Monoclinic PtZn2Ag2 from first principles

PtZn2Ag2 was built from PtAg4 (I4/m) by replacing 50% of the Ag by Cd in an ordered pattern, then replacing Cd by Zn.

r2SCAN: meta-GGA DFT, gave the structure
HSE06: hybrid DFT, relaxed for itself
PBEsol: plane-wave DFT, relaxed for itself
PET-OMAD-S: machine-learned potential, relaxed for itself

Computing times, on virtual CPUs of a shared AMD EPYC server
Method | k-points | One run
r2SCAN | 11×11×11 | 3 min on 1 CPU
PBEsol | 11×11×11 | 48 s on 1 CPU
HSE06 | 9×9×9 | 60 s on 8 CPUs
HSEsol | 9×9×9 | 54 s on 8 CPUs
PET-OMAD-S | n/a | under 1 s on 1 CPU
One run is the wall time to compute the 5-atom cell from scratch, at fixed geometry with those k-points, plus any analysis of its bands, orbitals and charges, which differs between methods.

The cell's proportions changed by 40% as it relaxed. To within 0.02 Å, the relaxed crystal has the higher symmetry R3m. In a test of crystals so near a higher symmetry, about one in twenty had stopped over 1 meV per atom short of its minimum. HSE06 tends to make a metal's bands too wide and its moments too large, so a GGA is often nearer to measurement. The density of states is a broadened average over interpolated bands, and can be 20% or more from the value at the Fermi level itself.

Monoclinic, Cm (No. 8), with a = 7.599 Å, b = 4.388 Å, c = 5.252 Å, β = 118.8°
Ag 2a (0.198, 0, 0.593), 2a (0.409, 0, 0.227)
Zn 2a (0.798, 0, 0.395), 2a (0.611, 0, 0.833)
Pt 2a (0.984, 0, 0.951)

Property | r2SCAN | HSE06 | PBEsol | PET-OMAD-S
Formation energy (eV/atom) | −0.206 | −0.252 | −0.198 | −0.199
Volume per atom (Å³) | 15.34 | 15.66 | 14.98 | 14.96
Bulk modulus (GPa) | n/a | n/a | n/a | 133
Density of states at E_F (states/eV per atom) | 0.23 | 0.21 | 0.23 | n/a

It has no band gap in r2SCAN. It has none in HSE06 or HSEsol either.

At 0 K, PET-OMAD-S finds no imaginary vibration in a supercell of 40 atoms.